Relaxed structures: Ba2ZrTiO6

In Ba2ZrTiO6, every Ba atom was replaced by Ca, Sr or Pb. Each began in the structure of Ba2ZrTiO6, and the atoms and the lattice relaxed within its symmetry.

Ca2ZrTiO6 (P4/mmm), unstable to distortion according to a learned potential, relaxed in r2SCAN (VASP):
{"group": "P4/mmm", "cell": {"a": 4.009, "c": 7.951}, "sites": [["Ca", "2h", 0.5, 0.5, 0.2314], ["O", "2e", 0, 0.5, 0.5], ["O", "2f", 0, 0.5, 0], ["O", "2g", 0, 0, 0.2377], ["Ti", "1a", 0, 0, 0], ["Zr", "1b", 0, 0, 0.5]]}

Pb2ZrTiO6 (P4/mmm), held on the lattice of Ba2ZrTiO6, relaxed in r2SCAN (VASP):
{"group": "P4/mmm", "cell": {"a": 4.12, "c": 8.17}, "sites": [["O", "2e", 0, 0.5, 0.5], ["O", "2f", 0, 0.5, 0], ["O", "2g", 0, 0, 0.2363], ["Pb", "2h", 0.5, 0.5, 0.2345], ["Ti", "1a", 0, 0, 0], ["Zr", "1b", 0, 0, 0.5]]}
